Crystal record: Y6AsS5 (C2/m)

This crystal was derived from Sc6AsS5 (C2/m) by replacing Sc by Y.

Method
Our DFT code relaxed the cell in r2SCAN, with our DFT code's soft PAW datasets, plane waves to 500 eV, Gaussian smearing of 0.1 eV. A copy was also relaxed with the hybrid HSE06 (our DFT code), PBEsol (our DFT code) and the machine-learned potential PET-MAD-S 1.6.

Computing times, on virtual CPUs of a shared AMD EPYC server
Method | k-points | One run
r2SCAN (our DFT code) | 6×6×6 | 1.9 min on 1 CPU
PBEsol (our DFT code) | 6×6×6 | 65 s on 1 CPU
mBEEF (VASP) | 6×6×6 | not given
r2SCAN+SOC (our DFT code) | 6×6×6 | 63 s on 4 CPUs
HSE06 (our DFT code) | 6×6×6 | 57 s on 8 CPUs
HISS (our DFT code) | 6×6×6 | 83 s on 8 CPUs
PET-MAD-S 1.6 | n/a | under 1 s on 1 CPU
One run is the wall time to compute the 12-atom cell from scratch, at fixed geometry with those k-points, plus any analysis of its bands, orbitals and charges, which differs between methods.

The formation energy's elemental references include the S8 molecule. HSE06 tends to make a metal's bands too wide and its moments too large, so a GGA is often nearer to measurement. The density of states is a broadened average over interpolated bands, and can be 20% or more from the value at the Fermi level itself.

Structure
The crystal is monoclinic (C2/m). Its primitive cell in extended XYZ format, in Å:
12
Lattice="3.419 -5.9112 0.0013 3.419 5.9112 0.0013 -2.2719 0 6.4429" pbc="T T T"
S 2.283 0 3.223
S 3.419 -1.974 0.001
S 3.419 1.974 0.001
S 2.283 -3.949 3.223
S 2.283 3.949 3.223
Y 0.021 0 4.816
Y 4.545 0 1.629
Y 3.417 -1.978 4.816
Y 1.149 1.978 1.629
Y 1.149 -1.978 1.629
Y 3.417 1.978 4.816
As 0 0 0

Properties
Property | r2SCAN | HSE06 | PBEsol | PET-MAD-S 1.6
Formation energy (eV/atom) | −2.239 | −2.157 | −2.073 | −2.237
Volume per atom (Å³) | 21.70 | 21.46 | 20.92 | 21.72
Bulk modulus (GPa) | 95 | n/a | 99 | 88
Density of states within 0.4 eV of E_F (states/eV per atom) | 0.40 | 0.35 | 0.40 | n/a
Shear modulus (GPa) | 52 | n/a | 51 | 42
Debye temperature from elasticity (K) | 386 | n/a | 382 | 350

It has no band gap in r2SCAN, and the states at the Fermi level are mainly Y d. It has none in HSE06 or HISS either.

Stability
At 0 K, PBEsol finds no imaginary vibration at the zone centre.